Tetragonal LaScRh from first principles

LaScRh was modelled from LaScRu (P4/nmm) by replacing Ru by Rh.

How was it computed?
We optimised the atoms and lattice with plane-wave r2SCAN in our DFT code, keeping the symmetry. For comparison we relaxed it with the hybrid HSE06 (our DFT code).

Computing times, on virtual CPUs of a shared AMD EPYC server
Method | k-points | One run
r2SCAN (our DFT code) | 8×8×6 | 58 s on 1 CPU
rSCAN (VASP) | 8×8×6 | not given
HSE06 (our DFT code) | 7×7×5 | 71 s on 4 CPUs
HSE12 (our DFT code) | 7×7×5 | 65 s on 4 CPUs
PBEsol+DMFT (w2dynamics) | 8×8×6 | not given
One run is the wall time to compute the 6-atom cell from scratch, at fixed geometry with those k-points, plus any analysis of its bands, orbitals and charges, which differs between methods. DMFT's k-points and times are for primitive cells, which can have fewer atoms, and one run covers its bands and all the iterations of its loop.

A machine-learned potential finds that this structure, once disturbed, distorts and gains at least 33 meV per atom. The plasma energy is the unscreened one, from the bands' slopes on the Fermi surface, which was sampled on a fine grid of its own, and not on the k-mesh. It is not the plasmon's energy, which is shifted by transitions between bands. Among metals that have been measured, Drude fits to optical data mostly come within 10% of such values for simple and noble metals. They are up to about 40% lower for transition metals and their compounds, and lower still for strongly correlated ones. The mean over directions is a root mean square. The product ρλ of resistivity and mean free path follows from the Fermi surface alone, which was sampled on a fine grid of its own, and not on the k-mesh. It assumes one mean free path λ for all electrons, and gives neither ρ nor λ by itself. The smaller it is, the less resistivity a thin film's or wire's surfaces add. As a guide to real films it is rough: among metals that have been measured, fits to resistivity against thickness match it for some, and are larger for most, at times tenfold. The mean over directions is a harmonic one. HSE06 tends to make a metal's bands too wide and its moments too large, so a GGA is often nearer to measurement.

Where are the atoms?
{"space_group": "P4/nmm (No. 129, origin choice 1)", "abc_angstrom": [4.696, 4.696, 6.506], "angles": [90, 90, 90], "sites": [["Sc", "2a", 0, 0, 0], ["Rh", "2c", 0, 0.5, 0.2221], ["La", "2c", 0.5, 0, 0.3788]]}

What is known of its stability?
At 0 K, the machine-learned potential PET-MAD-S 1.6 finds it unstable, with imaginary vibration in a supercell of 48 atoms (down to 42i cm⁻¹).

What does the calculation predict?
Formation energy (eV/atom): r2SCAN gives −0.680, HSE06 gives −0.745
Volume per atom (Å³): r2SCAN gives 23.92, HSE06 gives 23.99
Drude plasma energy (mean over directions), in eV: r2SCAN gives 4.06
Resistivity times mean free path, ρλ (mean over directions), in 10⁻¹⁶ Ω m²: r2SCAN gives 11.1

It has no band gap in r2SCAN. It has none in HSE06 or HSE12 either. Local-orbital vdW-DF2 in the program SIESTA disagrees on the volume per atom, giving 25.84 Å³. Dynamical mean-field theory (PBEsol+DMFT in w2dynamics; U = 4.5 eV and J = 0.67 eV on Rh d; no 4f states) describes the paramagnet at 600 K. Such results depend on U and J. The paramagnet is a Fermi liquid. It has a mass enhancement of 1.0 and no large unscreened d moment.